Monoclinic Pb3ZrHfSnO9 from first principles

This crystal was modelled from Pb3ZrTi2O9 (Cm; itself made from PbTiO3 by substitution) by replacing Ti by Sn, then replacing 50% of the Sn by Hf in an ordered pattern.

Structure relaxed by PBEsol in our DFT code. Also run on that structure: the hybrid B3LYP (VASP). Relaxed separately: the machine-learned potential MACE-MPA-0.

Computing times, on virtual CPUs of a shared Intel Xeon (Granite Rapids) server
Method | k-points | One run
PBEsol (our DFT code) | 5×5×4 | 4.1 min on 1 CPU
r2SCAN (VASP) | 5×5×4 | not given
B3LYP (VASP) | 3×3×2 | not given
MACE-MPA-0 | n/a | under 1 s on 1 CPU
One run is the wall time to compute the 15-atom cell from scratch, at fixed geometry with those k-points, plus any analysis of its bands, orbitals and charges, which differs between methods.

The B3LYP k-mesh misses a band edge, which was reached by a step of 0.66 eV along the PBEsol bands. Spin-orbit coupling is left out of the properties listed below, though the crystal holds Pb.

Monoclinic, Cm (No. 8), with a = 10.220 Å, b = 5.822 Å, c = 7.147 Å, β = 90.6°
O 4b (0.2472, 0.239, 0.015), 4b (0.0811, 0.263, 0.351), 2a (0.8363, 0, 0.363), 4b (0.4149, 0.262, 0.679), 2a (0.1659, 0, 0.698), 2a (0.5020, 0, 0.030)
Hf 2a (0.6848, 0, 0.177)
Sn 2a (0.0146, 0, 0.511)
Zr 2a (0.3516, 0, 0.843)
Pb 2a (0.0513, 0, 0.993), 2a (0.3849, 0, 0.331), 2a (0.7125, 0, 0.654)

Property | Method and value
Band gap (eV) | PBEsol gives 2.97, B3LYP gives 4.65
Formation energy (eV/atom) | PBEsol gives −2.196, MACE-MPA-0 gives −2.293
Volume per atom (Å³) | PBEsol gives 14.17, MACE-MPA-0 gives 14.76
Bulk modulus (GPa) | MACE-MPA-0 gives 122

In PBEsol the gap is nearly direct; the valence edge is mainly O p and Pb s.

At 0 K, PBEsol finds a vibration that is very soft or unstable. Its PBEsol energy of mixing from Pb3ZrSn2O9 and Pb3ZrHf2O9 in the Cm structure is −5 meV/atom.